Relaxed structures: Sc3AlN4

Hydrostatic pressure was applied to Sc3AlN4. The atoms and the lattice relaxed at each pressure.

Sc3AlN4 (Pm-3m), relaxed in HSE06 (VASP):
{"group": "Pm-3m", "cell": {"a": 4.411}, "sites": [["Al", "1a", 0, 0, 0], ["N", "1b", 0.5, 0.5, 0.5], ["N", "3d", 0, 0, 0.5], ["Sc", "3c", 0, 0.5, 0.5]]}

Sc3AlN4 (Pm-3m), at 2 GPa, relaxed in HSE06 (VASP):
{"group": "Pm-3m", "cell": {"a": 4.398}, "sites": [["Al", "1a", 0, 0, 0], ["N", "1b", 0.5, 0.5, 0.5], ["N", "3d", 0, 0, 0.5], ["Sc", "3c", 0, 0.5, 0.5]]}

Sc3AlN4 (Pm-3m), at 2 GPa, relaxed in PBEsol (Quantum ESPRESSO):
{"group": "Pm-3m", "cell": {"a": 4.376}, "sites": [["Al", "1a", 0, 0, 0], ["N", "1b", 0.5, 0.5, 0.5], ["N", "3d", 0, 0, 0.5], ["Sc", "3c", 0, 0.5, 0.5]]}

Sc3AlN4 (Pm-3m), at 2 GPa, relaxed in r2SCAN (VASP):
{"group": "Pm-3m", "cell": {"a": 4.408}, "sites": [["Al", "1a", 0, 0, 0], ["N", "1b", 0.5, 0.5, 0.5], ["N", "3d", 0, 0, 0.5], ["Sc", "3c", 0, 0.5, 0.5]]}

Sc3AlN4 (Pm-3m), at 4 GPa, relaxed in HSE06 (VASP):
{"group": "Pm-3m", "cell": {"a": 4.385}, "sites": [["Al", "1a", 0, 0, 0], ["N", "1b", 0.5, 0.5, 0.5], ["N", "3d", 0, 0, 0.5], ["Sc", "3c", 0, 0.5, 0.5]]}

Sc3AlN4 (Pm-3m), at 4 GPa, relaxed in PBEsol (Quantum ESPRESSO):
{"group": "Pm-3m", "cell": {"a": 4.363}, "sites": [["Al", "1a", 0, 0, 0], ["N", "1b", 0.5, 0.5, 0.5], ["N", "3d", 0, 0, 0.5], ["Sc", "3c", 0, 0.5, 0.5]]}

Sc3AlN4 (Pm-3m), at 4 GPa, relaxed in r2SCAN (VASP):
{"group": "Pm-3m", "cell": {"a": 4.396}, "sites": [["Al", "1a", 0, 0, 0], ["N", "1b", 0.5, 0.5, 0.5], ["N", "3d", 0, 0, 0.5], ["Sc", "3c", 0, 0.5, 0.5]]}

Sc3AlN4 (Pm-3m), at 6 GPa, relaxed in HSE06 (VASP):
{"group": "Pm-3m", "cell": {"a": 4.373}, "sites": [["Al", "1a", 0, 0, 0], ["N", "1b", 0.5, 0.5, 0.5], ["N", "3d", 0, 0, 0.5], ["Sc", "3c", 0, 0.5, 0.5]]}

Sc3AlN4 (Pm-3m), at 6 GPa, relaxed in PBEsol (Quantum ESPRESSO):
{"group": "Pm-3m", "cell": {"a": 4.351}, "sites": [["Al", "1a", 0, 0, 0], ["N", "1b", 0.5, 0.5, 0.5], ["N", "3d", 0, 0, 0.5], ["Sc", "3c", 0, 0.5, 0.5]]}

Sc3AlN4 (Pm-3m), at 6 GPa, relaxed in r2SCAN (VASP):
{"group": "Pm-3m", "cell": {"a": 4.383}, "sites": [["Al", "1a", 0, 0, 0], ["N", "1b", 0.5, 0.5, 0.5], ["N", "3d", 0, 0, 0.5], ["Sc", "3c", 0, 0.5, 0.5]]}

Sc3AlN4 (Pm-3m), at 8 GPa, relaxed in HSE06 (VASP):
{"group": "Pm-3m", "cell": {"a": 4.362}, "sites": [["Al", "1a", 0, 0, 0], ["N", "1b", 0.5, 0.5, 0.5], ["N", "3d", 0, 0, 0.5], ["Sc", "3c", 0, 0.5, 0.5]]}

Sc3AlN4 (Pm-3m), at 8 GPa, relaxed in PBEsol (Quantum ESPRESSO):
{"group": "Pm-3m", "cell": {"a": 4.339}, "sites": [["Al", "1a", 0, 0, 0], ["N", "1b", 0.5, 0.5, 0.5], ["N", "3d", 0, 0, 0.5], ["Sc", "3c", 0, 0.5, 0.5]]}

Sc3AlN4 (Pm-3m), at 8 GPa, relaxed in r2SCAN (VASP):
{"group": "Pm-3m", "cell": {"a": 4.372}, "sites": [["Al", "1a", 0, 0, 0], ["N", "1b", 0.5, 0.5, 0.5], ["N", "3d", 0, 0, 0.5], ["Sc", "3c", 0, 0.5, 0.5]]}
